Monoclinic CsRbThSnS4 from first principles

CsRbThSnS4 was built from Rb2ThPbS4 (P2/m) by replacing 50% of the Rb by Cs in an ordered pattern, then replacing Pb by Sn.

How was it computed?
Structure relaxed by HSE06 in our DFT code. Relaxed separately: r2SCAN (our DFT code), r2SCAN+SOC (our DFT code) and the machine-learned potential MACE-MPA-0.

Computing times, on virtual CPUs of a shared AMD EPYC server
Method | k-points | One run
HSE06 (our DFT code) | 4×6×3 | 62 s on 2 CPUs
r2SCAN (our DFT code) | 4×6×3 | 52 s on 1 CPU
r2SCAN+SOC (our DFT code) | 4×6×3 | 63 s on 2 CPUs
mBEEF (VASP) | 4×6×3 | not given
B1WC (VASP) | 2×3×2 | not given
MACE-MPA-0 | n/a | under 1 s on 1 CPU
One run is the wall time to compute the 8-atom cell from scratch, at fixed geometry with those k-points, plus any analysis of its bands, orbitals and charges, which differs between methods.

A machine-learned potential finds that this structure, once disturbed, distorts and gains at least 8 meV per atom. The formation energy's elemental references include the S8 molecule.

Where are the atoms?
The crystal is monoclinic (P2/m). Its primitive cell in POSCAR format:
CsRbThSnS4
1.0
7.4478 0 0.0375
0 4.2464 0
-2.3857 0 7.761
S Cs Rb Sn Th
4 1 1 1 1
Direct
0.2502 0 0.6928
0.7498 0 0.3072
0.286 0.5 0.3109
0.714 0.5 0.6891
0 0 0
0.5 0.5 0
0 0.5 0.5
0.5 0 0.5

Cs has 6 S at 3.51 to 3.52 Å; Rb has 6 S at 3.35 to 3.39 Å; Th has 6 S at 2.76 to 2.83 Å.

What does the calculation predict?
Property | HSE06 | r2SCAN | r2SCAN+SOC | MACE-MPA-0
Band gap (eV) | 2.06 | 1.72 | 1.71 | n/a
Formation energy (eV/atom) | −1.474 | −1.583 | −1.578 | −1.369
Volume per atom (Å³) | 30.73 | 30.84 | 30.82 | 31.48
Bulk modulus (GPa) | n/a | n/a | n/a | 34
Harmonic-mean electron mass (m_e) | n/a | 0.744 | 0.737 | n/a
Harmonic-mean hole mass (m_e) | n/a | 0.59 | 0.59 | n/a

In HSE06 the gap is indirect.

What is known of its stability?
At 0 K, HSE06 finds a vibration that is very soft or unstable, though PBEsol in our DFT code finds no imaginary vibration at the zone centre.